SmFeB3O7 (Cmme)

The starting structure is that of CaAlB3O7 (Cmme), with Ca replaced by Sm, and Al replaced by Fe.

VASP relaxed the atoms and the lattice in PBE+U, with PBE PAW potentials (B, O, Fe_pv, Sm_3), a 520 eV cutoff, Gaussian smearing of 0.05 eV, U = 5.3 eV on Fe d and 4×4×5 k-points along the computed cell's own vectors. r2SCAN was run once at that geometry, with no U, from the same starting spins. The spins are collinear and spin–orbit coupling is left out, so no moment has an orbital part. An atom's moment is the part within a sphere round it, so the atoms' moments needn't add up to the cell's. In a test, such moments on V to Ni lay typically 0.2 to 0.4 μB from measured ordered moments. In a test, a search of spin orders like the one below ended with antiparallel spins for three in four known antiferromagnets, and with parallel ones for seven in eight ferromagnets.

Computing times, on virtual CPUs of a shared Intel Xeon server
Method | k-points | Work | Runs | Total CPU time
PBE+U (VASP) | 4×4×5 | 1 cell of 24 atoms, relaxed | 5 | 98 min
r2SCAN (VASP) | 4×4×5 | 1 cell of 24 atoms, fixed geometry | 1 | 49 min
A total includes any relaxation, mostly from another method's geometry, and further runs for band edges, spin states, other properties or references, whose cells and meshes can differ.

The 4f electrons of Sm are frozen in the core, as in Sm³⁺, so no computed moment includes theirs. By Hund's rules the free ion has 0.71 μB, from spin and orbit together, and a crystal's field can lower that. The PBE+U formation energy is against the pure elements, each relaxed by the same method but with no U on Fe. It includes the fitted corrections of Wang et al. (2021) that the Materials Project uses: −0.687 eV for each O and −2.256 eV for each Fe. In a test on known compounds, such values lay typically 0.05 eV per atom from measured enthalpies, and over 0.18 in one case of ten. It doesn't show whether the crystal is stable against other compounds.

The crystal is orthorhombic (Cmme). Its 24-atom cell in fractional coordinates:
a, b, c = 7.161, 7.161, 4.686 Å; α, β, γ = 90°, 90°, 112.09°
B 0.8628 0.1372 0.4575
B 0.3628 0.6372 0.5425
B 0.25 0.25 0.5
B 0.6372 0.3628 0.4575
B 0.1372 0.8628 0.5425
B 0.75 0.75 0.5
O 0.1431 0.8569 0.2397
O 0.6431 0.3569 0.7603
O 0.2725 0.4287 0.6798
O 0.5713 0.7275 0.6798
O 0.2275 0.0713 0.6798
O 0.7275 0.5713 0.3202
O 0.9287 0.7725 0.6798
O 0.8569 0.1431 0.7603
O 0.4287 0.2725 0.3202
O 0.75 0.25 0.3135
O 0.25 0.75 0.6865
O 0.7725 0.9287 0.3202
O 0.0713 0.2275 0.3202
O 0.3569 0.6431 0.2397
Fe 0.5 0.5 0
Fe 0 0 0
Sm 0 0.5 0
Sm 0.5 0 0

Spin moments in μB, without the 4f electrons of Sm, in the same order of atoms:
PBE+U: 0.00 0.00 0.00 0.00 0.00 0.00 −0.03 0.03 0.02 0.02 −0.02 0.02 −0.02 −0.03 0.02 0.00 0.00 −0.02 −0.02 0.03 3.72 −3.72 0.00 0.00
r2SCAN: 0.00 0.00 0.00 0.00 0.00 0.00 −0.06 0.06 0.04 0.04 −0.04 0.04 −0.04 −0.06 0.04 0.00 0.00 −0.04 −0.04 0.06 3.61 −3.61 0.00 0.00

Net spin moment of the 24-atom cell, without the 4f electrons of Sm: PBE+U gives 0.00 μB, r2SCAN gives 0.00 μB
Formation energy: PBE+U gives −2.883 eV/atom
Volume: PBE+U gives 9.28 Å³ per atom

In PBE+U the state given has antiparallel spins that cancel, and a gap at the computed k-points. Its spins started with sizes of 5 μB on Fe. The crystal was first relaxed from a start with parallel spins, and one other pattern of signs was then tried at that geometry. That lay 2 meV per atom of Fe below the first state, so it was relaxed in its turn and is the one given. The first had parallel spins, with a net moment of 8.00 μB for this cell. So small a difference leaves the true order open. The relaxation kept the symmetry of the atoms and their starting spins. Any distortions of under 0.02 Å were then averaged out.